Relaxed structures: GaBPSb

In GaBPSb, a fraction x of the P atoms was replaced by As. Every composition used one cell of 8 atoms with 2 of these sites, and the atoms and the lattice relaxed.

GaBPSb (I212121), relaxed in LDA (VASP):
{"group": "I2_12_12_1", "cell": {"a": 5.261, "b": 5.36, "c": 10.389}, "sites": [["B", "4c", 0, 0.25, 0.1065], ["Ga", "4c", 0, 0.25, 0.6099], ["P", "4b", 0.25, 0.4416, 0], ["Sb", "4a", 0.199, 0, 0.25]]}

GaBPSb (I212121), relaxed in MS-PBEl (VASP):
{"group": "I2_12_12_1", "cell": {"a": 5.338, "b": 5.439, "c": 10.527}, "sites": [["B", "4c", 0, 0.25, 0.1051], ["Ga", "4c", 0, 0.25, 0.6136], ["P", "4b", 0.25, 0.4427, 0], ["Sb", "4a", 0.1959, 0, 0.25]]}

GaBPSb (I212121), relaxed in B3PW91 (VASP):
{"group": "I2_12_12_1", "cell": {"a": 5.33, "b": 5.419, "c": 10.506}, "sites": [["B", "4c", 0, 0.25, 0.1069], ["Ga", "4c", 0, 0.25, 0.6114], ["P", "4b", 0.25, 0.4421, 0], ["Sb", "4a", 0.1983, 0, 0.25]]}

Ga2B2AsPSb2 (C2), relaxed in PBEsol (our DFT code):
{"group": "C2", "cell": {"a": 11.778, "b": 5.454, "c": 5.375, "beta": 116.59}, "sites": [["As", "2a", 0, 0.9436, 0], ["B", "4c", 0.1106, 0.7417, 0.3719], ["Ga", "4c", 0.1128, 0.2596, 0.855], ["P", "2b", 0, 0.5571, 0.5], ["Sb", "4c", 0.25, 0.4983, 0.3013]]}

Ga2B2AsPSb2 (C2), relaxed in r2SCAN (our DFT code):
{"group": "C2", "cell": {"a": 11.849, "b": 5.47, "c": 5.402, "beta": 116.55}, "sites": [["As", "2a", 0, 0.9459, 0], ["B", "4c", 0.1109, 0.7416, 0.3722], ["Ga", "4c", 0.1135, 0.2595, 0.8559], ["P", "2b", 0, 0.5549, 0.5], ["Sb", "4c", 0.25, 0.4985, 0.2992]]}

Ga2B2AsPSb2 (C2), relaxed in LDA (VASP):
{"group": "C2", "cell": {"a": 11.721, "b": 5.417, "c": 5.34, "beta": 116.54}, "sites": [["As", "2a", 0, 0.9448, 0], ["B", "4c", 0.1104, 0.7416, 0.3717], ["Ga", "4c", 0.1127, 0.2596, 0.8548], ["P", "2b", 0, 0.5562, 0.5], ["Sb", "4c", 0.25, 0.4983, 0.2999]]}

Ga2B2AsPSb2 (C2), relaxed in MS-PBEl (VASP):
{"group": "C2", "cell": {"a": 11.882, "b": 5.49, "c": 5.416, "beta": 116.43}, "sites": [["As", "2a", 0, 0.9458, 0], ["B", "4c", 0.1101, 0.7411, 0.3714], ["Ga", "4c", 0.1135, 0.2607, 0.8529], ["P", "2b", 0, 0.5568, 0.5], ["Sb", "4c", 0.2497, 0.4969, 0.3001]]}

Ga2B2AsPSb2 (C2), relaxed in B3PW91 (VASP):
{"group": "C2", "cell": {"a": 11.853, "b": 5.476, "c": 5.409, "beta": 116.56}, "sites": [["As", "2a", 0, 0.9449, 0], ["B", "4c", 0.1107, 0.7417, 0.3721], ["Ga", "4c", 0.1138, 0.2595, 0.8563], ["P", "2b", 0, 0.5557, 0.5], ["Sb", "4c", 0.25, 0.9985, 0.6995]]}

GaBAsSb (I212121), relaxed in PBEsol (our DFT code):
{"group": "I2_12_12_1", "cell": {"a": 5.451, "b": 5.507, "c": 10.65}, "sites": [["As", "4b", 0.25, 0.4456, 0], ["B", "4c", 0, 0.25, 0.1143], ["Ga", "4c", 0, 0.25, 0.6156], ["Sb", "4a", 0.1993, 0, 0.25]]}

GaBAsSb (I212121), relaxed in r2SCAN (our DFT code):
{"group": "I2_12_12_1", "cell": {"a": 5.476, "b": 5.524, "c": 10.714}, "sites": [["As", "4b", 0.25, 0.4477, 0], ["B", "4c", 0, 0.25, 0.1145], ["Ga", "4c", 0, 0.25, 0.616], ["Sb", "4a", 0.2014, 0, 0.25]]}

GaBAsSb (I212121), relaxed in LDA (VASP):
{"group": "I2_12_12_1", "cell": {"a": 5.415, "b": 5.469, "c": 10.601}, "sites": [["As", "4b", 0.25, 0.4467, 0], ["B", "4c", 0, 0.25, 0.1141], ["Ga", "4c", 0, 0.25, 0.6155], ["Sb", "4a", 0.2007, 0, 0.25]]}

GaBAsSb (I212121), relaxed in MS-PBEl (VASP):
{"group": "I2_12_12_1", "cell": {"a": 5.486, "b": 5.546, "c": 10.772}, "sites": [["As", "4b", 0.25, 0.4463, 0], ["B", "4c", 0, 0.25, 0.1143], ["Ga", "4c", 0, 0.25, 0.6152], ["Sb", "4a", 0.201, 0, 0.25]]}

GaBAsSb (I212121), relaxed in B3PW91 (VASP):
{"group": "I2_12_12_1", "cell": {"a": 5.483, "b": 5.531, "c": 10.72}, "sites": [["As", "4b", 0.25, 0.4468, 0], ["B", "4c", 0, 0.25, 0.1144], ["Ga", "4c", 0, 0.25, 0.6162], ["Sb", "4a", 0.2002, 0, 0.25]]}
